Relaxed structures: LiBr

One point defect at a time was put into strained LiBr: Li vacancy; Br vacancy. The perfect cell has 32 atoms. Its lattice was held, and the atoms relaxed.

A neutral Li vacancy in LiBr (I4/mmm), under +2% of biaxial strain in the (001) plane, 32-atom cell, relaxed in PBE (GPAW):
{"group": "I4/mmm", "cell": {"a": 11.237, "c": 10.858}, "sites": [["Br", "4d", 0, 0.5, 0.25], ["Br", "4e", 0, 0, 0.2563], ["Br", "8f", 0.25, 0.25, 0.25], ["Br", "8i", 0, 0.2599, 0], ["Br", "8j", 0, 0.2498, 0.5], ["Li", "2b", 0, 0, 0.5], ["Li", "4c", 0, 0.5, 0], ["Li", "8h", 0.2437, 0.2437, 0], ["Li", "16n", 0, 0.2448, 0.2467]]}

A neutral Br vacancy in LiBr (I4/mmm), under +2% of biaxial strain in the (001) plane, 32-atom cell, spin-polarized, relaxed in PBE (GPAW):
{"group": "I4/mmm", "cell": {"a": 11.237, "c": 10.858}, "sites": [["Br", "2a", 0, 0, 0], ["Br", "4c", 0, 0.5, 0], ["Br", "8h", 0.2497, 0.2497, 0.5], ["Br", "16n", 0, 0.2482, 0.2521], ["Li", "4d", 0, 0.5, 0.25], ["Li", "4e", 0, 0, 0.261], ["Li", "8f", 0.25, 0.25, 0.25], ["Li", "8i", 0, 0.2468, 0], ["Li", "8j", 0, 0.252, 0.5]]}
